Relaxed structures: HfSnO4

One point defect at a time was put into HfSnO4: O interstitial; H interstitial. The perfect cell has 48 atoms. Its lattice was held, and the atoms relaxed.

HfSnO4 (Cmmm), relaxed in r2SCAN+D3(BJ):
{"group": "Cmmm", "cell": {"a": 6.763, "b": 6.814, "c": 3.197}, "sites": [["Hf", "2c", 0, 0.5, 0.5], ["O", "4g", 0.1959, 0.5, 0], ["O", "4j", 0, 0.1938, 0.5], ["Sn", "2a", 0, 0, 0]]}

A neutral O interstitial in HfSnO4 (Cmmm), 48-atom cell, relaxed in r2SCAN:
49
Lattice="4.7891 6.4037 4.7894 -4.7891 6.4037 -4.7894 -4.8324 -6.4037 4.8321" pbc="T T T"
O -6.217 3.203 -1.493
O -1.538 9.65 -1.404
O -3.847 1.598 -0.959
O -3.826 4.803 -0.963
Sn -4.761 3.207 -0.027
Sn -4.762 6.398 -0.028
Sn -0.077 9.712 0.048
Sn -0.048 6.297 0.077
O -5.717 1.619 0.917
O -0.9 1.601 0.9
O -5.714 4.803 0.924
O -0.877 8.005 0.877
O -0.956 11.284 0.924
O -0.924 4.725 0.956
O -3.231 3.242 1.328
O -3.296 6.402 1.428
O -8.116 0.016 1.474
O -3.35 0.01 1.473
O 1.403 6.36 1.538
Hf -7.191 -1.601 2.401
Hf -2.418 -1.582 2.432
Hf -7.166 1.611 2.427
Hf -2.357 1.601 2.357
Hf -2.432 4.784 2.418
Hf -2.383 8.005 2.383
O -1.328 -0.04 3.231
O -6.264 -3.218 3.326
O -1.447 6.403 3.308
O -6.228 -0.014 3.367
O -4.176 2.076 3.394
O -1.473 3.192 3.35
O 0.959 1.604 3.848
O -3.852 -4.803 3.852
O -3.875 -1.642 3.908
O -3.908 4.844 3.875
O 0.931 4.803 3.858
O -3.394 1.126 4.175
Sn -4.804 -3.232 4.798
Sn 0.015 3.198 4.784
Sn -4.798 6.434 4.803
Sn 0.005 6.408 4.774
O -0.917 1.583 5.717
O -0.928 4.803 5.717
O -3.367 3.216 6.228
O 1.481 3.203 6.236
O -3.338 -3.221 6.258
Hf -2.416 -1.601 7.205
Hf -2.428 1.591 7.166
O -1.47 0.019 8.127

A neutral O interstitial in HfSnO4 (Cmmm), 48-atom cell, relaxed in PBEsol:
49
Lattice="4.7971 6.3973 4.7974 -4.7971 6.3973 -4.7974 -4.8339 -6.3973 4.8335" pbc="T T T"
O -6.228 3.2 -1.504
O -1.542 9.638 -1.411
O -3.848 1.596 -0.967
O -3.827 4.798 -0.97
Sn -4.765 3.204 -0.031
Sn -4.767 6.392 -0.032
Sn -0.051 6.288 0.079
Sn -0.079 9.705 0.051
O -5.726 1.617 0.916
O -0.904 1.599 0.904
O -5.721 4.798 0.924
O -0.881 7.997 0.881
O -0.963 11.276 0.927
O -0.927 4.717 0.963
O -3.229 3.239 1.331
O -3.294 6.396 1.431
O -8.118 0.017 1.475
O -3.35 0.01 1.478
O 1.411 6.355 1.542
Hf -7.196 -1.599 2.398
Hf -2.42 -1.581 2.434
Hf -7.17 1.609 2.425
Hf -2.361 1.599 2.361
Hf -2.434 4.779 2.42
Hf -2.383 7.997 2.383
O -1.332 -0.04 3.229
O -6.273 -3.215 3.32
O -1.478 3.189 3.35
O -1.449 6.396 3.305
O -6.237 -0.015 3.362
O -4.179 2.07 3.393
O -3.85 -4.798 3.85
O 0.967 1.603 3.848
O -3.875 -1.641 3.906
O -3.906 4.839 3.875
O 0.94 4.798 3.857
O -3.393 1.129 4.178
Sn -4.805 -3.23 4.799
Sn 0.02 3.195 4.788
Sn -4.8 6.428 4.805
Sn 0.009 6.401 4.778
O -0.916 1.582 5.725
O -0.927 4.798 5.724
O -3.362 3.214 6.237
O 1.492 3.2 6.247
O -3.331 -3.218 6.266
Hf -2.411 -1.599 7.208
Hf -2.425 1.59 7.17
O -1.469 0.019 8.128

A neutral O interstitial in HfSnO4 (Cmmm), 48-atom cell, relaxed in r2SCAN+D3(BJ):
49
Lattice="4.7821 6.3944 4.7824 -4.7821 6.3944 -4.7824 -4.8182 -6.3944 4.8179" pbc="T T T"
O -6.203 3.199 -1.494
O -1.537 9.636 -1.399
O -3.839 1.596 -0.96
O -3.818 4.796 -0.964
Sn -4.751 3.203 -0.031
Sn -4.752 6.389 -0.032
Sn -0.077 9.698 0.048
Sn -0.048 6.288 0.077
O -5.704 1.617 0.911
O -0.897 1.599 0.897
O -5.701 4.796 0.918
O -0.874 7.993 0.874
O -0.954 11.268 0.921
O -0.921 4.718 0.954
O -3.222 3.236 1.321
O -3.288 6.393 1.421
O -8.097 0.016 1.464
O -3.344 0.01 1.468
O 1.399 6.35 1.537
Hf -7.173 -1.599 2.39
Hf -2.411 -1.58 2.424
Hf -7.148 1.609 2.417
Hf -2.35 1.599 2.35
Hf -2.425 4.777 2.411
Hf -2.376 7.993 2.376
O -1.321 -0.039 3.222
O -6.247 -3.214 3.314
O -1.468 3.187 3.344
O -1.44 6.393 3.301
O -6.211 -0.015 3.356
O -4.169 2.069 3.381
O -3.841 -4.796 3.84
O 0.96 1.602 3.839
O 0.932 4.796 3.85
O -3.863 -1.638 3.897
O -3.897 4.836 3.863
O -3.381 1.128 4.169
Sn -4.79 -3.227 4.783
Sn 0.019 3.193 4.773
Sn -4.784 6.424 4.789
Sn 0.009 6.398 4.764
O -0.911 1.58 5.704
O -0.922 4.796 5.704
O -3.327 -3.217 6.241
O -3.356 3.212 6.211
O 1.481 3.198 6.222
Hf -2.417 1.589 7.148
Hf -2.406 -1.599 7.188
O -1.459 0.019 8.109

A neutral H interstitial in HfSnO4 (Cmmm), 48-atom cell, relaxed in r2SCAN:
49
Lattice="4.7891 6.4037 4.7894 -4.7891 6.4037 -4.7894 -4.8324 -6.4037 4.8321" pbc="T T T"
O -3.362 6.414 -3.308
O -6.219 3.207 -1.426
O -3.819 4.794 -0.877
O -3.75 1.601 -0.839
Sn -4.759 6.398 0.043
Sn -0.036 6.397 0.04
Sn -0.036 9.612 0.04
Sn -4.773 0.001 0.052
Sn -4.773 3.2 0.052
H -1.883 1.601 0.198
O -1.116 1.601 0.811
O -0.939 4.774 0.923
O -0.939 11.235 0.923
O -5.739 1.601 0.958
O -5.735 4.804 0.966
O -0.955 8.005 0.959
O -3.332 0.031 1.535
O -3.332 3.171 1.535
O 1.427 3.191 1.481
O -3.336 6.399 1.531
O 1.439 6.396 1.478
O 1.439 9.613 1.478
Hf -7.211 -1.601 2.443
Hf -2.372 -1.588 2.424
Hf -7.212 1.601 2.442
Hf -2.372 4.79 2.424
Hf -2.383 8.005 2.453
Hf -2.478 1.601 2.608
O -6.255 -3.215 3.356
O -6.271 0 3.373
O -1.414 0.015 3.355
O -6.271 3.201 3.373
O -1.414 3.187 3.355
O -1.43 6.398 3.364
O -3.863 -4.803 3.94
O -3.845 -1.54 3.903
O 0.968 1.601 3.907
O -3.845 4.742 3.903
O 0.97 4.811 3.912
O -3.906 1.601 3.982
Sn -4.756 -3.146 4.771
Sn 0.03 3.208 4.833
Sn -4.756 6.347 4.771
O -0.949 1.601 5.728
O -0.945 4.802 5.756
O 1.453 3.207 6.32
Hf -2.422 -1.601 7.232
Hf -2.43 1.601 7.163
O -1.466 0.014 8.145

A neutral H interstitial in HfSnO4 (Cmmm), 48-atom cell, relaxed in PBEsol:
49
Lattice="4.7971 6.3973 4.7974 -4.7971 6.3973 -4.7974 -4.8339 -6.3973 4.8335" pbc="T T T"
O -3.369 6.41 -3.309
O -6.22 3.2 -1.436
O -3.813 4.789 -0.882
O -3.715 1.599 -0.818
Sn -4.757 6.391 0.041
Sn -0.04 6.39 0.038
Sn -0.04 9.603 0.038
Sn -4.77 0.001 0.053
Sn -4.77 3.198 0.053
H -1.933 1.599 0.169
O -1.148 1.599 0.793
O -0.949 4.768 0.926
O -0.949 11.225 0.926
O -5.745 1.599 0.955
O -5.744 4.8 0.962
O -0.964 7.997 0.959
O 1.428 3.186 1.489
O -3.333 6.391 1.541
O 1.44 6.392 1.487
O 1.44 9.601 1.487
O -3.332 0.026 1.55
O -3.332 3.172 1.55
Hf -7.219 -1.599 2.434
Hf -2.37 -1.589 2.434
Hf -7.217 1.599 2.436
Hf -2.37 4.787 2.434
Hf -2.383 7.997 2.457
Hf -2.474 1.599 2.608
O -6.261 -3.21 3.34
O -6.278 -0.001 3.36
O -1.409 0.016 3.351
O -6.278 3.2 3.36
O -1.409 3.183 3.351
O -1.423 6.396 3.362
O -3.862 -4.798 3.941
O -3.841 -1.542 3.908
O 0.983 1.599 3.913
O -3.841 4.74 3.908
O 0.984 4.807 3.916
O -3.903 1.599 3.982
Sn -4.767 -3.146 4.774
Sn 0.04 3.205 4.839
Sn -4.767 6.344 4.774
O -0.945 1.599 5.734
O -0.947 4.796 5.759
O 1.464 3.205 6.338
Hf -2.422 -1.6 7.231
Hf -2.424 1.599 7.162
O -1.464 0.011 8.137

A neutral H interstitial in HfSnO4 (Cmmm), 48-atom cell, relaxed in r2SCAN+D3(BJ):
49
Lattice="4.7821 6.3944 4.7824 -4.7821 6.3944 -4.7824 -4.8182 -6.3944 4.8179" pbc="T T T"
O -3.362 6.405 -3.303
O -6.202 3.202 -1.427
O -3.809 4.787 -0.877
O -3.737 1.599 -0.836
Sn -4.761 0.001 0.049
Sn -4.761 3.196 0.049
Sn -4.747 6.388 0.041
Sn -0.037 6.388 0.039
Sn -0.037 9.598 0.039
H -1.887 1.599 0.192
O -1.118 1.599 0.804
O -0.939 4.767 0.919
O -0.939 11.219 0.919
O -5.727 1.599 0.95
O -5.722 4.797 0.959
O -0.954 7.993 0.955
O -3.325 0.031 1.531
O -3.325 3.167 1.531
O 1.421 3.186 1.479
O -3.329 6.389 1.527
O 1.433 6.387 1.476
O 1.433 9.599 1.476
Hf -7.195 -1.599 2.431
Hf -2.364 -1.586 2.419
Hf -7.194 1.599 2.43
Hf -2.364 4.783 2.419
Hf -2.376 7.993 2.447
Hf -2.467 1.599 2.6
O -6.237 -3.211 3.342
O -1.403 0.014 3.345
O -1.403 3.183 3.345
O -6.253 0 3.359
O -6.253 3.197 3.359
O -1.42 6.389 3.356
O -3.852 -4.796 3.93
O -3.833 -1.538 3.893
O 0.972 1.599 3.902
O -3.833 4.736 3.893
O 0.973 4.804 3.906
O -3.893 1.599 3.971
Sn -4.744 -3.142 4.757
Sn 0.035 3.203 4.823
Sn -4.744 6.339 4.757
O -0.943 1.599 5.714
O -0.94 4.795 5.741
O 1.453 3.202 6.31
Hf -2.42 1.599 7.144
Hf -2.412 -1.598 7.213
O -1.455 0.014 8.124
